Relaxed structures from a DFT study of B on Ge's site in GeTe (R3m)

They can include metastable forms and reference structures, such as a clean host or a free molecule. Learned potentials proposed many of the starting structures, and made any amorphous part.

A periodic cell (BGe24Te25, charge -1), relaxed in r2SCAN+rVV10 with forces of up to 0.16 eV/Å left:
50
Lattice="0 0 -10.8076 10.4285 6.0209 -3.6025 0 -12.0418 -3.6025" pbc="T T T"
B 10.37 -6.045 -17.613
Te 8.502 -7.132 -16.578
Ge 8.331 -4.826 -14.485
Ge 10.407 -1.302 -14.502
Te 0.001 -9.863 -13.067
Te 2.088 -6.023 -12.95
Te 4.2 -2.403 -12.958
Te 8.35 -2.407 -12.952
Te 6.289 1.232 -12.965
Te 6.277 -6.011 -12.947
Ge 4.156 -7.216 -10.871
Ge 2.031 -3.618 -10.887
Ge 4.087 0.021 -10.9
Ge 8.307 -0.014 -10.85
Ge 6.295 3.632 -10.871
Ge 10.417 3.602 -10.883
Ge 6.338 -3.677 -10.801
Ge 10.415 -3.594 -10.849
Te 1.88 -1.092 -9.474
Te 2.104 -8.437 -9.358
Te 0.019 -4.861 -9.404
Te 4.198 2.421 -9.367
Te 4.2 -4.805 -9.347
Te 8.422 -4.837 -9.279
Te 6.262 -1.209 -9.347
Te 8.363 2.417 -9.344
Ge 2.095 -6.04 -7.268
Ge 6.289 -6.004 -7.301
Ge 8.315 -2.458 -7.285
Ge 4.074 -2.379 -7.302
Ge 2.076 1.193 -7.285
Ge 6.262 1.18 -7.272
Ge 10.417 1.291 -7.204
Ge 8.352 4.816 -7.226
Te 0.023 -7.214 -5.752
Te 4.21 -7.221 -5.759
Te 6.227 -3.578 -5.803
Te 0.017 0.006 -5.782
Te 4.179 0.014 -5.757
Te 6.29 3.626 -5.765
Te 2.092 -3.611 -5.75
Te 8.367 0.014 -5.743
Ge 2.066 -8.514 -3.694
Ge 6.252 -1.194 -3.664
Ge 8.378 2.425 -3.698
Ge 4.147 -4.847 -3.648
Ge 2.103 -1.232 -3.649
Ge 4.131 2.381 -3.643
Te 0.031 -2.345 -2.082
Te 2.099 1.208 -2.143

A periodic cell (BGe24Te25, charge +1), relaxed in r2SCAN+rVV10:
50
Lattice="0 0 -10.8076 10.4285 6.0209 -3.6025 0 -12.0418 -3.6025" pbc="T T T"
Ge 8.318 -4.833 -14.418
Ge 10.402 -1.199 -14.424
Te 0.039 -9.832 -13.139
Te 8.565 4.942 -13.121
Te 2.1 -6.069 -12.973
Te 4.176 -2.404 -12.973
Te 6.285 1.226 -12.966
Te 6.262 -6.022 -12.923
Te 8.338 -2.398 -12.928
Ge 1.98 -3.622 -10.97
Ge 4.219 0.118 -11.025
Ge 8.29 -7.253 -10.866
Ge 4.157 -7.213 -10.853
Ge 6.259 -3.626 -10.863
Ge 10.414 -3.579 -10.893
Ge 8.289 -0.02 -10.841
Ge 6.27 3.615 -10.832
Ge 10.407 3.586 -10.813
B 0.038 0.02 -9.775
Te 1.933 -1.069 -9.556
Te 0.021 -4.835 -9.392
Te 4.157 -4.786 -9.358
Te 8.325 -4.799 -9.377
Te 6.221 -1.18 -9.372
Te 4.228 2.438 -9.389
Te 2.096 -8.424 -9.323
Te 8.352 2.404 -9.318
Ge 6.239 -5.939 -7.384
Ge 8.278 -2.49 -7.365
Ge 2.1 -6.044 -7.252
Ge 6.26 1.18 -7.256
Ge 10.422 1.201 -7.258
Ge 4.156 -2.437 -7.213
Ge 2.089 1.199 -7.218
Te 0.007 -7.234 -5.769
Te 4.207 -7.219 -5.761
Te 6.247 -3.589 -5.79
Te 8.358 -0.032 -5.759
Te 6.27 3.613 -5.757
Te 2.089 -3.63 -5.715
Te 0.013 0 -5.742
Te 4.185 0 -5.716
Ge 2.205 -8.452 -3.807
Ge 8.412 2.358 -3.778
Ge 2.115 -1.236 -3.685
Ge 6.25 -1.185 -3.651
Ge 4.133 2.384 -3.682
Ge 4.135 -4.862 -3.637
Te 0.007 -2.439 -2.172
Te 2.09 1.203 -2.196

A periodic cell (BGe24Te25, net moment 1 μB), relaxed in r2SCAN+rVV10 with forces of up to 0.18 eV/Å left:
50
Lattice="0 0 -10.8076 10.4285 6.0209 -3.6025 0 -12.0418 -3.6025" pbc="T T T"
Ge 8.32 -4.845 -14.434
Ge 10.404 -1.23 -14.437
Te 0.026 -9.846 -13.084
Te 2.096 -6.059 -12.963
Te 4.181 -2.401 -12.97
Te 6.292 1.234 -12.965
Te 8.555 4.939 -13.011
Te 6.264 -6.022 -12.923
Te 8.342 -2.399 -12.933
Ge 4.125 0.059 -10.955
Ge 4.159 -7.215 -10.852
Ge 2.008 -3.619 -10.929
Ge 10.41 -3.583 -10.877
Ge 6.275 -3.639 -10.836
Ge 8.29 -0.015 -10.844
Ge 6.266 3.614 -10.829
Ge 10.395 3.604 -10.833
B 0.018 0.007 -9.991
Te 1.913 -1.081 -9.481
Te 0.023 -4.836 -9.388
Te 6.23 -1.185 -9.356
Te 4.204 2.425 -9.365
Te 2.102 -8.431 -9.329
Te 4.167 -4.791 -9.343
Te 8.349 -4.802 -9.35
Te 8.347 2.41 -9.323
Ge 6.279 -5.982 -7.334
Ge 8.3 -2.478 -7.327
Ge 6.26 1.183 -7.256
Ge 8.329 4.803 -7.253
Ge 2.105 -6.042 -7.25
Ge 4.136 -2.419 -7.229
Ge 2.084 1.197 -7.233
Ge 10.42 1.228 -7.233
Te 0.014 -7.226 -5.761
Te 4.221 -7.217 -5.759
Te 6.25 -3.591 -5.788
Te 6.287 3.625 -5.758
Te 2.094 -3.62 -5.726
Te 0.009 0.001 -5.742
Te 4.182 0.01 -5.724
Te 8.362 -0.018 -5.745
Ge 2.117 -8.503 -3.751
Ge 2.105 -1.238 -3.673
Ge 4.139 2.386 -3.665
Ge 8.392 2.402 -3.728
Ge 4.139 -4.861 -3.644
Ge 6.252 -1.186 -3.65
Te 2.092 1.205 -2.181
Te 0.019 -2.412 -2.143

A periodic cell (BGe24Te25, net moment 1 μB), relaxed in r2SCAN+rVV10 with forces of up to 0.23 eV/Å left:
50
Lattice="0 0 -10.8076 10.4285 6.0209 -3.6025 0 -12.0418 -3.6025" pbc="T T T"
B 10.422 -6.019 -17.274
Ge 6.258 -8.42 -14.495
Ge 8.313 -4.852 -14.506
Ge 10.384 -1.241 -14.494
Te 0.016 -9.84 -13.118
Te 8.55 4.935 -13.057
Te 4.202 -9.6 -13.035
Te 2.095 -6.038 -13.008
Te 6.262 -6.011 -12.98
Te 4.18 -2.394 -13.012
Te 8.338 -2.394 -12.987
Te 6.287 1.242 -13.013
Ge 1.987 -3.595 -10.973
Ge 4.115 0.065 -10.998
Ge 2.066 -10.834 -10.9
Ge 4.14 -7.207 -10.905
Ge 8.309 -7.229 -10.904
Ge 6.258 -3.637 -10.886
Ge 10.395 -3.586 -10.916
Ge 8.274 -0.011 -10.898
Ge 10.376 3.616 -10.904
Te 1.934 -1.063 -9.472
Te 0.004 -12.029 -9.407
Te 2.094 -8.423 -9.377
Te 6.275 -8.4 -9.41
Te 0.011 -4.826 -9.447
Te 4.163 -4.786 -9.397
Te 8.349 -4.794 -9.387
Te 6.232 -1.175 -9.402
Te 8.352 2.428 -9.371
Ge 6.275 -5.969 -7.375
Ge 8.292 -2.475 -7.378
Ge 4.12 -9.652 -7.312
Ge 2.086 -6.031 -7.295
Ge 4.114 -2.414 -7.283
Ge 6.244 1.19 -7.296
Ge 10.402 1.236 -7.282
Te 2.084 -10.83 -5.81
Te 0.004 -7.21 -5.813
Te 4.212 -7.202 -5.808
Te 2.083 -3.602 -5.779
Te 6.248 -3.58 -5.839
Te 4.168 0.025 -5.772
Te 8.354 -0.004 -5.796
Ge 2.102 -8.496 -3.797
Ge 8.382 2.413 -3.777
Ge 4.12 -4.854 -3.697
Ge 2.093 -1.232 -3.709
Ge 6.237 -1.182 -3.696
Te 0.013 -2.389 -2.179

A periodic cell (BGe24Te25, charge -1), relaxed in r2SCAN+rVV10:
50
Lattice="0 0 -10.8076 10.4285 6.0209 -3.6025 0 -12.0418 -3.6025" pbc="T T T"
B 10.363 -6.016 -17.661
Te 8.494 -7.12 -16.599
Ge 8.354 -4.816 -14.495
Te 0.019 -9.832 -13.076
Te 2.116 -6.018 -12.965
Te 6.308 -6.004 -12.958
Te 4.228 -2.397 -12.966
Te 8.375 -2.397 -12.964
Te 6.314 1.243 -12.983
Ge 0 -7.3 -10.905
Ge 4.181 -7.214 -10.884
Ge 2.062 -3.606 -10.898
Ge 4.107 0.021 -10.911
Ge 8.336 -0.004 -10.865
Ge 6.32 3.639 -10.884
Ge 6.38 -3.68 -10.797
Te 1.912 -1.084 -9.508
Te 2.128 -8.432 -9.377
Te 0.046 -4.845 -9.41
Te 4.228 -4.8 -9.359
Te 6.292 -1.204 -9.361
Te 4.222 2.426 -9.379
Te 8.395 2.428 -9.358
Te 8.476 -4.852 -9.255
Ge 0.009 -9.624 -7.25
Ge 2.12 -6.036 -7.283
Ge 6.293 -5.995 -7.31
Ge 0.007 -2.403 -7.298
Ge 4.109 -2.378 -7.324
Ge 8.331 -2.44 -7.297
Ge 2.096 1.196 -7.308
Ge 6.281 1.19 -7.285
Ge 8.382 4.826 -7.231
Te 0.049 -7.212 -5.771
Te 4.237 -7.215 -5.768
Te 2.119 -3.603 -5.771
Te 6.249 -3.57 -5.812
Te 0.042 0.013 -5.793
Te 4.206 0.019 -5.779
Te 8.392 0.023 -5.757
Te 6.317 3.636 -5.776
Ge 2.089 -8.5 -3.704
Ge 4.173 -4.836 -3.658
Ge 2.128 -1.227 -3.661
Ge 6.273 -1.185 -3.679
Ge 4.158 2.388 -3.666
Ge 8.394 2.437 -3.702
Ge 0.019 -4.734 -3.623
Te 2.136 1.214 -2.16
Te 0.062 -2.355 -2.103

A periodic cell (BGe24Te25, charge -1), relaxed in r2SCAN+rVV10 with forces of up to 0.11 eV/Å left:
50
Lattice="0 0 -10.8076 10.4285 6.0209 -3.6025 0 -12.0418 -3.6025" pbc="T T T"
Ge 6.284 -8.395 -14.474
Ge 8.338 -4.804 -14.495
Ge 10.412 -1.273 -14.541
B 10.415 5.902 -14.116
Te 0.015 -9.85 -13.12
Te 4.192 -9.587 -12.972
Te 6.286 -5.973 -12.957
Te 4.188 -2.351 -12.966
Te 8.36 -2.374 -12.975
Te 6.289 1.252 -12.972
Te 8.516 4.898 -12.98
Te 2.094 -5.961 -12.943
Ge 2.074 -10.827 -10.901
Ge 4.161 -7.188 -10.881
Ge 2.04 -3.606 -10.886
Ge 10.414 -3.527 -10.864
Ge 4.106 0.044 -10.887
Ge 10.424 3.639 -10.883
Ge 8.366 -7.183 -10.818
Ge 6.289 -3.607 -10.841
Ge 8.307 0.024 -10.844
Te 0.022 -12.004 -9.385
Te 2.109 -8.403 -9.383
Te 6.298 -8.37 -9.363
Te 0.029 -4.845 -9.405
Te 1.932 -1.095 -9.439
Te 4.208 -4.779 -9.347
Te 8.381 -4.746 -9.335
Te 6.248 -1.149 -9.347
Te 8.37 2.458 -9.335
Ge 4.142 -9.618 -7.258
Ge 2.101 -5.999 -7.257
Ge 6.311 -5.99 -7.292
Ge 4.103 -2.377 -7.285
Ge 8.343 -2.448 -7.29
Ge 6.257 1.219 -7.264
Ge 10.418 1.368 -7.166
Te 4.237 -7.173 -5.764
Te 6.264 -3.564 -5.8
Te 4.183 0.045 -5.759
Te 8.372 0.058 -5.751
Te 2.099 -10.76 -5.744
Te 0.028 -7.16 -5.745
Te 2.105 -3.576 -5.735
Ge 2.047 -8.495 -3.691
Ge 6.244 -1.171 -3.678
Ge 8.385 2.432 -3.686
Ge 4.146 -4.809 -3.647
Ge 2.068 -1.165 -3.607
Te 0.03 -2.221 -1.992

A periodic cell (BGe49Te50, charge +1), relaxed in r2SCAN+rVV10:
100
Lattice="10.4285 -6.0209 -7.205 0 12.0418 -7.205 10.4285 6.0209 7.205" pbc="T T T"
B 10.433 6.103 -13.414
Ge 10.444 3.587 -10.879
Ge 8.338 7.219 -10.851
Ge 12.551 7.224 -10.854
Te 10.435 -1.144 -9.436
Te 8.344 2.478 -9.401
Te 12.527 2.478 -9.401
Te 6.258 6.088 -9.394
Te 10.436 6.112 -9.419
Te 14.617 6.093 -9.395
Te 4.182 9.705 -9.425
Te 8.336 9.711 -9.366
Te 12.537 9.717 -9.368
Te 16.69 9.702 -9.427
Ge 10.448 1.103 -7.295
Ge 8.36 4.756 -7.292
Ge 12.529 4.755 -7.293
Ge 6.246 8.402 -7.287
Ge 10.444 8.402 -7.263
Ge 14.636 8.4 -7.294
Te 10.434 -3.751 -5.971
Te 16.74 7.31 -5.854
Te 1.887 11.025 -5.894
Te 18.979 11.027 -5.894
Te 8.357 -0.016 -5.844
Te 12.518 -0.017 -5.841
Te 10.435 3.644 -5.821
Te 6.275 3.663 -5.833
Te 14.599 3.662 -5.831
Te 4.127 7.31 -5.847
Te 8.339 7.297 -5.809
Te 12.537 7.298 -5.81
Te 6.22 10.929 -5.829
Te 10.435 10.902 -5.808
Te 14.647 10.931 -5.835
Ge 6.282 -1.238 -3.666
Ge 14.605 -1.236 -3.669
Ge 4.144 2.345 -3.718
Ge 8.332 2.342 -3.697
Ge 12.551 2.343 -3.699
Ge 16.746 2.343 -3.714
Ge 10.447 5.94 -3.742
Ge 2.105 5.985 -3.684
Ge 6.276 5.96 -3.707
Ge 14.618 5.963 -3.711
Ge 18.785 5.985 -3.686
Ge 4.192 9.605 -3.672
Ge 8.374 9.575 -3.713
Ge 12.521 9.576 -3.716
Ge 16.695 9.602 -3.674
Ge 6.281 13.203 -3.672
Ge 14.612 13.205 -3.67
Ge 10.443 13.271 -3.674
Ge 10.439 -1.196 -3.603
Te 2.091 1.241 -2.252
Te 8.345 4.857 -2.252
Te 12.537 4.854 -2.255
Te 10.436 15.723 -2.252
Te 18.794 1.232 -2.248
Te 6.233 1.26 -2.201
Te 10.436 1.256 -2.235
Te 14.638 1.261 -2.201
Te 4.165 4.865 -2.219
Te 16.71 4.867 -2.22
Te 6.249 8.491 -2.229
Te 10.44 8.474 -2.248
Te 14.624 8.488 -2.228
Te 8.357 12.119 -2.203
Te 12.519 12.12 -2.203
Ge 2.19 3.501 -0.183
Ge 18.691 3.508 -0.188
Ge 8.426 14.375 -0.169
Ge 12.457 14.376 -0.165
Ge 8.349 -0.052 -0.071
Ge 4.184 0.036 -0.131
Ge 12.534 -0.048 -0.074
Ge 16.694 0.041 -0.136
Ge 6.313 3.583 -0.092
Ge 10.448 3.587 -0.061
Ge 14.577 3.582 -0.092
Ge 4.17 7.164 -0.089
Ge 8.345 7.19 -0.082
Ge 12.544 7.188 -0.084
Ge 16.722 7.167 -0.093
Ge 6.262 10.795 -0.091
Ge 10.444 10.759 -0.106
Ge 14.63 10.798 -0.092
Te 4.21 2.478 1.369
Te 8.361 2.471 1.387
Te 12.516 2.471 1.388
Te 16.668 2.479 1.366
Te 6.269 6.088 1.388
Te 10.44 6.085 1.384
Te 14.605 6.09 1.385
Te 8.354 9.689 1.383
Te 12.523 9.689 1.382
Te 10.436 13.284 1.358
Ge 8.348 4.745 3.484
Ge 12.539 4.75 3.488
Ge 10.447 8.382 3.498

A periodic cell (BGe49Te50, net moment 1 μB), relaxed in r2SCAN+rVV10:
100
Lattice="10.4285 -6.0209 -7.205 0 12.0418 -7.205 10.4285 6.0209 7.205" pbc="T T T"
B 10.427 6.062 -13.684
Ge 10.43 3.57 -10.859
Ge 8.338 7.177 -10.851
Ge 12.527 7.176 -10.855
Te 10.428 -1.156 -9.414
Te 8.336 2.466 -9.381
Te 12.517 2.468 -9.383
Te 6.251 6.077 -9.386
Te 10.429 6.082 -9.392
Te 14.606 6.08 -9.385
Te 4.172 9.687 -9.413
Te 8.332 9.687 -9.368
Te 12.525 9.686 -9.369
Te 16.683 9.69 -9.413
Ge 10.432 1.115 -7.274
Ge 8.347 4.758 -7.271
Ge 12.52 4.761 -7.268
Ge 6.244 8.389 -7.266
Ge 10.434 8.395 -7.251
Ge 14.623 8.39 -7.265
Ge 8.33 11.977 -7.269
Ge 12.539 11.978 -7.269
Te 10.422 -3.767 -5.918
Te 8.354 -0.008 -5.821
Te 12.498 -0.01 -5.818
Te 6.26 3.662 -5.81
Te 10.425 3.653 -5.803
Te 14.596 3.662 -5.808
Te 4.129 7.311 -5.821
Te 8.331 7.29 -5.789
Te 12.527 7.294 -5.788
Te 16.728 7.311 -5.823
Te 6.208 10.911 -5.815
Te 10.429 10.891 -5.806
Te 14.649 10.91 -5.815
Te 1.884 11.005 -5.824
Te 18.966 11.011 -5.822
Ge 6.272 -1.258 -3.666
Ge 14.596 -1.256 -3.665
Ge 4.135 2.329 -3.693
Ge 8.33 2.32 -3.698
Ge 12.539 2.322 -3.701
Ge 16.733 2.33 -3.691
Ge 10.434 5.947 -3.705
Ge 2.095 5.969 -3.676
Ge 6.256 5.957 -3.695
Ge 14.611 5.961 -3.695
Ge 18.771 5.97 -3.676
Ge 4.168 9.596 -3.66
Ge 8.351 9.59 -3.688
Ge 12.519 9.591 -3.688
Ge 16.704 9.597 -3.663
Ge 6.269 13.196 -3.667
Ge 14.602 13.196 -3.671
Ge 10.433 13.274 -3.657
Ge 10.432 -1.259 -3.624
Te 2.076 1.228 -2.217
Te 6.238 1.242 -2.196
Te 10.432 1.234 -2.228
Te 14.618 1.245 -2.198
Te 18.786 1.224 -2.212
Te 4.16 4.855 -2.205
Te 8.337 4.852 -2.231
Te 12.522 4.851 -2.23
Te 16.693 4.86 -2.208
Te 6.25 8.49 -2.207
Te 10.428 8.485 -2.222
Te 14.611 8.49 -2.206
Te 8.349 12.121 -2.188
Te 12.512 12.123 -2.19
Te 10.429 15.729 -2.218
Ge 18.754 3.475 -0.151
Ge 4.104 -0.018 -0.088
Ge 16.757 -0.015 -0.092
Ge 2.108 3.47 -0.148
Ge 6.274 3.554 -0.08
Ge 10.433 3.562 -0.069
Ge 14.593 3.553 -0.081
Ge 4.152 7.156 -0.074
Ge 8.335 7.164 -0.087
Ge 12.532 7.163 -0.088
Ge 16.714 7.158 -0.075
Ge 6.26 10.79 -0.072
Ge 10.437 10.766 -0.084
Ge 14.609 10.793 -0.072
Ge 8.411 14.424 -0.114
Ge 12.455 14.421 -0.111
Te 4.173 2.454 1.383
Te 8.342 2.46 1.395
Te 12.513 2.459 1.395
Te 16.686 2.455 1.38
Te 6.255 6.071 1.394
Te 10.428 6.069 1.382
Te 14.601 6.068 1.393
Te 8.346 9.68 1.393
Te 12.512 9.678 1.393
Te 10.428 13.292 1.387
Ge 8.342 4.744 3.507
Ge 12.525 4.746 3.509
Ge 10.434 8.366 3.521

A periodic cell (BGe49Te50, charge -1), relaxed in r2SCAN+rVV10:
100
Lattice="10.4285 -6.0209 -7.205 0 12.0418 -7.205 10.4285 6.0209 7.205" pbc="T T T"
B 10.428 6.011 -14.137
Ge 10.427 3.614 -10.842
Ge 8.34 7.214 -10.844
Ge 12.512 7.214 -10.843
Te 10.427 -1.202 -9.384
Te 8.345 2.413 -9.376
Te 12.508 2.414 -9.376
Te 6.256 6.028 -9.376
Te 10.426 6.021 -9.378
Te 14.596 6.027 -9.375
Te 4.161 9.641 -9.384
Te 8.34 9.623 -9.381
Te 12.513 9.625 -9.38
Te 16.689 9.638 -9.382
Ge 10.428 1.2 -7.229
Ge 8.327 4.817 -7.233
Ge 12.522 4.817 -7.234
Ge 6.244 8.437 -7.235
Ge 10.426 8.448 -7.236
Ge 14.606 8.435 -7.232
Te 10.426 -3.816 -5.869
Te 1.9 10.939 -5.863
Te 18.953 10.942 -5.863
Te 8.346 -0.022 -5.785
Te 12.508 -0.022 -5.785
Te 6.245 3.617 -5.784
Te 10.426 3.615 -5.772
Te 14.604 3.617 -5.784
Te 8.334 7.235 -5.775
Te 12.517 7.232 -5.774
Te 16.705 7.25 -5.786
Te 4.146 7.251 -5.788
Te 6.225 10.848 -5.789
Te 14.627 10.848 -5.789
Te 10.423 10.854 -5.785
Ge 10.425 -1.289 -3.688
Ge 8.329 2.378 -3.664
Ge 12.519 2.377 -3.662
Ge 6.229 6.028 -3.661
Ge 14.619 6.027 -3.657
Ge 4.111 9.668 -3.677
Ge 8.322 9.662 -3.661
Ge 12.53 9.66 -3.663
Ge 16.74 9.668 -3.676
Ge 6.255 -1.203 -3.637
Ge 14.597 -1.204 -3.635
Ge 4.091 2.368 -3.616
Ge 16.76 2.368 -3.615
Ge 2.088 6.025 -3.638
Ge 10.426 6.023 -3.64
Ge 18.765 6.024 -3.638
Ge 6.256 13.245 -3.637
Ge 14.594 13.245 -3.638
Ge 10.426 13.339 -3.618
Te 6.234 1.202 -2.179
Te 10.425 1.164 -2.225
Te 14.616 1.199 -2.176
Te 4.155 4.808 -2.179
Te 8.327 4.813 -2.198
Te 12.522 4.811 -2.194
Te 16.697 4.809 -2.177
Te 6.222 8.457 -2.216
Te 10.426 8.456 -2.199
Te 14.628 8.456 -2.214
Te 8.344 12.072 -2.177
Te 12.507 12.069 -2.179
Te 2.037 1.182 -2.129
Te 18.816 1.18 -2.129
Te 10.425 15.721 -2.124
Ge 2.055 3.545 -0.052
Ge 18.796 3.544 -0.05
Ge 10.422 3.597 -0.072
Ge 8.333 7.221 -0.072
Ge 12.513 7.221 -0.071
Ge 4.089 0.015 -0.047
Ge 8.322 -0.002 -0.049
Ge 12.525 -0.002 -0.045
Ge 16.761 0.013 -0.048
Ge 6.253 3.614 -0.044
Ge 14.598 3.615 -0.042
Ge 4.158 7.221 -0.043
Ge 16.693 7.222 -0.041
Ge 10.426 10.837 -0.037
Ge 6.26 10.852 -0.042
Ge 14.59 10.854 -0.045
Ge 8.389 14.506 -0.047
Ge 12.462 14.504 -0.049
Te 4.155 2.41 1.417
Te 8.338 2.406 1.413
Te 12.51 2.409 1.414
Te 16.695 2.408 1.417
Te 6.252 6.023 1.418
Te 10.422 6.012 1.387
Te 14.597 6.024 1.416
Te 8.336 9.631 1.417
Te 12.514 9.63 1.419
Te 10.425 13.262 1.423
Ge 8.349 4.821 3.58
Ge 12.5 4.824 3.579
Ge 10.426 8.422 3.579

A periodic cell (BGe49Te50, charge +1), relaxed in r2SCAN+rVV10:
100
Lattice="10.4285 -6.0209 -7.205 0 12.0418 -7.205 10.4285 6.0209 7.205" pbc="T T T"
B 10.437 6.03 -13.421
Ge 10.441 3.615 -10.859
Ge 8.334 7.247 -10.857
Ge 12.547 7.245 -10.861
Te 10.441 -1.19 -9.435
Te 8.354 2.419 -9.395
Te 12.531 2.42 -9.398
Te 6.26 6.032 -9.395
Te 10.442 6.039 -9.423
Te 14.626 6.035 -9.399
Te 4.182 9.647 -9.436
Te 16.698 9.648 -9.435
Te 8.345 9.653 -9.391
Te 12.534 9.651 -9.394
Ge 10.442 1.168 -7.289
Ge 8.352 4.823 -7.276
Ge 12.534 4.82 -7.276
Ge 6.239 8.462 -7.289
Ge 10.44 8.459 -7.276
Ge 14.64 8.462 -7.29
Te 10.439 -3.827 -5.935
Te 4.133 7.263 -5.853
Te 16.744 7.262 -5.851
Te 1.899 10.958 -5.93
Te 18.976 10.956 -5.925
Te 8.359 -0.055 -5.846
Te 12.52 -0.057 -5.843
Te 6.275 3.62 -5.833
Te 10.44 3.593 -5.823
Te 14.612 3.62 -5.832
Te 8.333 7.254 -5.821
Te 12.545 7.252 -5.822
Te 6.218 10.874 -5.842
Te 10.439 10.86 -5.828
Te 14.665 10.874 -5.841
Ge 6.273 -1.185 -3.673
Ge 10.439 -1.185 -3.652
Ge 14.607 -1.184 -3.671
Ge 4.136 2.391 -3.696
Ge 8.346 2.412 -3.699
Ge 12.537 2.412 -3.703
Ge 16.741 2.392 -3.694
Ge 2.109 6.039 -3.669
Ge 6.269 6.021 -3.709
Ge 10.442 6.017 -3.729
Ge 14.617 6.019 -3.707
Ge 18.775 6.039 -3.67
Ge 4.197 9.641 -3.659
Ge 8.354 9.639 -3.701
Ge 12.527 9.641 -3.703
Ge 16.685 9.637 -3.653
Ge 6.275 13.254 -3.671
Ge 10.438 13.303 -3.694
Ge 14.609 13.251 -3.667
Te 8.349 4.821 -2.252
Te 12.534 4.819 -2.254
Te 10.441 8.436 -2.257
Te 2.084 1.207 -2.243
Te 6.244 1.212 -2.213
Te 10.443 1.196 -2.228
Te 14.634 1.212 -2.212
Te 18.794 1.208 -2.242
Te 4.171 4.808 -2.219
Te 16.714 4.811 -2.217
Te 6.256 8.443 -2.235
Te 14.623 8.44 -2.234
Te 8.36 12.07 -2.215
Te 12.518 12.075 -2.214
Te 10.441 15.677 -2.243
Ge 2.171 3.563 -0.157
Ge 18.708 3.562 -0.156
Ge 8.43 14.405 -0.159
Ge 12.446 14.406 -0.159
Ge 8.335 0.011 -0.076
Ge 12.544 0.007 -0.073
Ge 4.17 0.095 -0.15
Ge 16.709 0.096 -0.149
Ge 6.297 3.642 -0.086
Ge 10.438 3.63 -0.075
Ge 14.582 3.643 -0.084
Ge 4.16 7.218 -0.079
Ge 8.355 7.238 -0.079
Ge 12.523 7.237 -0.079
Ge 16.718 7.22 -0.078
Ge 10.443 10.81 -0.091
Ge 6.27 10.86 -0.083
Ge 14.613 10.858 -0.082
Te 4.209 2.432 1.366
Te 8.36 2.43 1.382
Te 12.518 2.431 1.382
Te 16.671 2.432 1.368
Te 6.276 6.038 1.38
Te 10.44 6.037 1.376
Te 14.605 6.04 1.38
Te 8.354 9.636 1.377
Te 12.53 9.634 1.378
Te 10.439 13.221 1.358
Ge 8.343 4.817 3.507
Ge 12.537 4.816 3.503
Ge 10.437 8.452 3.51

A periodic cell (BGe49Te50, net moment 1 μB), relaxed in r2SCAN+rVV10:
100
Lattice="10.4285 -6.0209 -7.205 0 12.0418 -7.205 10.4285 6.0209 7.205" pbc="T T T"
B 10.429 6.014 -13.708
Ge 10.43 3.606 -10.848
Ge 8.34 7.224 -10.843
Ge 12.521 7.223 -10.842
Te 10.433 -1.205 -9.42
Te 8.344 2.404 -9.39
Te 12.518 2.404 -9.39
Te 6.255 6.017 -9.387
Te 10.432 6.017 -9.396
Te 14.607 6.018 -9.387
Te 4.168 9.633 -9.424
Te 8.339 9.636 -9.383
Te 12.523 9.639 -9.384
Te 16.697 9.634 -9.424
Ge 10.431 1.172 -7.266
Ge 8.336 4.813 -7.255
Ge 12.527 4.814 -7.256
Ge 6.233 8.445 -7.269
Ge 10.43 8.441 -7.262
Ge 14.627 8.445 -7.268
Te 10.433 -3.842 -5.871
Te 1.893 10.947 -5.866
Te 18.965 10.945 -5.865
Te 8.357 -0.06 -5.826
Te 12.504 -0.059 -5.824
Te 6.256 3.604 -5.813
Te 10.431 3.592 -5.801
Te 14.608 3.605 -5.815
Te 8.326 7.237 -5.803
Te 12.534 7.237 -5.802
Te 4.129 7.256 -5.828
Te 16.733 7.257 -5.827
Te 10.43 10.845 -5.817
Te 6.208 10.858 -5.825
Te 14.651 10.859 -5.826
Ge 6.265 -1.201 -3.663
Ge 14.598 -1.2 -3.663
Ge 4.121 2.378 -3.668
Ge 8.331 2.388 -3.686
Ge 12.528 2.387 -3.686
Ge 16.739 2.38 -3.671
Ge 2.096 6.026 -3.664
Ge 6.241 6.013 -3.685
Ge 10.431 6.015 -3.695
Ge 14.619 6.012 -3.687
Ge 18.768 6.025 -3.663
Ge 4.158 9.641 -3.655
Ge 8.334 9.648 -3.682
Ge 12.528 9.65 -3.682
Ge 16.701 9.64 -3.654
Ge 6.258 13.239 -3.66
Ge 14.604 13.238 -3.659
Ge 10.435 13.3 -3.669
Ge 10.429 -1.223 -3.645
Te 2.066 1.193 -2.211
Te 6.238 1.196 -2.204
Te 10.431 1.179 -2.218
Te 14.625 1.197 -2.205
Te 18.791 1.195 -2.212
Te 4.154 4.801 -2.204
Te 8.336 4.808 -2.234
Te 12.526 4.808 -2.234
Te 16.706 4.801 -2.204
Te 6.24 8.439 -2.222
Te 10.433 8.437 -2.237
Te 14.619 8.437 -2.221
Te 8.35 12.067 -2.204
Te 12.517 12.068 -2.2
Te 10.432 15.681 -2.211
Ge 4.108 0.045 -0.107
Ge 8.321 -0.006 -0.065
Ge 12.537 -0.005 -0.066
Ge 16.751 0.045 -0.108
Ge 2.097 3.53 -0.108
Ge 18.765 3.528 -0.106
Ge 6.267 3.62 -0.072
Ge 10.432 3.617 -0.072
Ge 14.594 3.619 -0.075
Ge 4.15 7.207 -0.066
Ge 8.342 7.225 -0.084
Ge 12.519 7.224 -0.083
Ge 16.709 7.206 -0.067
Ge 10.431 10.821 -0.078
Ge 6.266 10.856 -0.069
Ge 14.597 10.855 -0.068
Ge 8.417 14.473 -0.107
Ge 12.443 14.474 -0.106
Te 4.175 2.408 1.382
Te 8.348 2.415 1.393
Te 12.519 2.415 1.393
Te 16.684 2.407 1.382
Te 6.262 6.021 1.388
Te 10.431 6.027 1.374
Te 14.601 6.017 1.39
Te 8.346 9.625 1.386
Te 12.518 9.624 1.388
Te 10.432 13.234 1.38
Ge 8.344 4.811 3.522
Ge 12.519 4.811 3.522
Ge 10.43 8.436 3.528
